Relaxed structures: Ba2Ag3Se2Te2

In Ba2Ag3Se2Te2, every Ag atom was replaced by Li, Na, Cu or Au. Each began in the structure of Ba2Ag3Se2Te2, and the atoms and the lattice relaxed within its symmetry.

Ba2Li3Se2Te2 (I4/mmm), unstable to distortion according to a learned potential, relaxed in PBEsol (GPAW):
{"group": "I4/mmm", "cell": {"a": 5.041, "c": 19.24}, "sites": [["Ba", "4e", 0, 0, 0.3774], ["Li", "2a", 0, 0, 0], ["Li", "4d", 0, 0.5, 0.25], ["Se", "4e", 0, 0, 0.1969], ["Te", "4c", 0, 0.5, 0]]}

Ba2Na3Se2Te2 (I4/mmm), unstable to distortion according to a learned potential, relaxed in PBEsol (GPAW):
{"group": "I4/mmm", "cell": {"a": 5.738, "c": 17.231}, "sites": [["Ba", "4e", 0, 0, 0.3857], ["Na", "2a", 0, 0, 0], ["Na", "4d", 0, 0.5, 0.25], ["Se", "4e", 0, 0, 0.2008], ["Te", "4c", 0, 0.5, 0]]}

Ba2Cu3Se2Te2 (I4/mmm), unstable to distortion according to a learned potential, relaxed in PBEsol (GPAW):
{"group": "I4/mmm", "cell": {"a": 4.944, "c": 19.286}, "sites": [["Ba", "4e", 0, 0, 0.3729], ["Cu", "2a", 0, 0, 0], ["Cu", "4d", 0, 0.5, 0.25], ["Se", "4e", 0, 0, 0.2028], ["Te", "4c", 0, 0.5, 0]]}

Ba2Au3Se2Te2 (I4/mmm), unstable to distortion according to a learned potential, relaxed in PBEsol (GPAW):
{"group": "I4/mmm", "cell": {"a": 5.4, "c": 19.731}, "sites": [["Au", "2a", 0, 0, 0], ["Au", "4d", 0, 0.5, 0.25], ["Ba", "4e", 0, 0, 0.3923], ["Se", "4e", 0, 0, 0.2338], ["Te", "4c", 0, 0.5, 0]]}

Ba2Cu3Se2Te2 (I4/mmm), held on the lattice of Ba2Ag3Se2Te2, relaxed in r2SCAN (VASP):
{"group": "I4/mmm", "cell": {"a": 5.375, "c": 18.774}, "sites": [["Ba", "4e", 0, 0, 0.3792], ["Cu", "2a", 0, 0, 0], ["Cu", "4d", 0, 0.5, 0.25], ["Se", "4e", 0, 0, 0.2091], ["Te", "4c", 0, 0.5, 0]]}

Ba2Cu3Se2Te2 (I4/mmm), held on the lattice of Ba2Ag3Se2Te2, relaxed in PBEsol (GPAW):
{"group": "I4/mmm", "cell": {"a": 5.291, "c": 18.531}, "sites": [["Ba", "4e", 0, 0, 0.378], ["Cu", "2a", 0, 0, 0], ["Cu", "4d", 0, 0.5, 0.25], ["Se", "4e", 0, 0, 0.2074], ["Te", "4c", 0, 0.5, 0]]}
